Relaxed structures: InAuO

In InAuO, every O atom was replaced by S or Se. Each began in the structure of InAuO, and the atoms and the lattice relaxed within its symmetry.

InAuO (Cmme), relaxed in PBE (GPAW) (doubtful):
{"group": "Cmme", "cell": {"a": 6.389, "b": 8.473, "c": 4.773}, "sites": [["Au", "4f", 0.25, 0.25, 0.5], ["In", "4c", 0, 0, 0], ["O", "4g", 0, 0.25, 0.2273]]}

InAuS (Cmme), unstable to distortion according to a learned potential, relaxed in PBE (GPAW) (doubtful):
{"group": "Cmme", "cell": {"a": 6.211, "b": 10.433, "c": 5.813}, "sites": [["Au", "4f", 0.25, 0.25, 0.5], ["In", "4c", 0, 0, 0], ["S", "4g", 0, 0.25, 0.2019]]}
